Crystal record: In2AlGaTe4 (P1)

In2AlGaTe4 was derived from InAlSe2 (P-1) by replacing 50% of the Al by Ga in an ordered pattern, then replacing Se by Te.

The geometry is from PBEsol (our DFT code, 420 eV cutoff). Values from the machine-learned potential PET-OMat-S and r2SCAN (our DFT code) follow a separate relaxation.

Computing times, on virtual CPUs of a shared AMD EPYC server
Method | k-points | One run
PBEsol (our DFT code) | 6×6×5 | 2.7 min on 1 CPU
r2SCAN (our DFT code) | 6×6×5 | 2.1 min on 1 CPU
HSE06 (our DFT code) | 3×3×3 | 2.1 min on 1 CPU
PET-OMat-S | n/a | under 1 s on 1 CPU
One run is the wall time to compute the 8-atom cell from scratch, at fixed geometry with those k-points, plus any analysis of its bands, orbitals and charges, which differs between methods. Semilocal runs correct the energies, forces and stresses of HSE06 (our DFT code) for a coarse k-mesh, and a single run's time leaves them out.

Spin-orbit coupling is left out of the properties listed below, though the crystal holds Te.

data_In2AlGaTe4
_symmetry_space_group_name_H-M 'P1'
_symmetry_Int_Tables_number 1
_cell_length_a 6.604
_cell_length_b 6.647
_cell_length_c 6.96
_cell_angle_alpha 103.55
_cell_angle_beta 105.63
_cell_angle_gamma 117.76
loop_
_atom_site_label
_atom_site_fract_x
_atom_site_fract_y
_atom_site_fract_z
Ga1 0.7497 0.4863 0.0025
Al1 0.2502 0.5129 0.9979
Te1 0.1809 0.6708 0.3431
Te2 0.8207 0.3282 0.6572
Te3 0.6692 0.8408 0.9871
Te4 0.3288 0.1582 0.0126
In1 0.1963 0.2158 0.4355
In2 0.8043 0.787 0.5642

At 0 K, PBEsol finds no imaginary vibration at the zone centre.

Property | Method and value
Band gap (eV) | PBEsol gives 0.00, r2SCAN gives 0.84
Formation energy (eV/atom) | PBEsol gives −0.280, PET-OMat-S gives −0.335, r2SCAN gives −0.400
Volume per atom (Å³) | PBEsol gives 29.50, PET-OMat-S gives 33.27, r2SCAN gives 32.66
Bulk modulus (GPa) | PBEsol gives 23, PET-OMat-S gives 11, r2SCAN gives 16
Harmonic-mean electron mass (m_e) | r2SCAN gives 0.284
Harmonic-mean hole mass (m_e) | r2SCAN gives 0.35

It has no band gap in PBEsol. BEEF-vdW in the program VASP disagrees on the harmonic-mean hole mass, giving 0.53 m_e.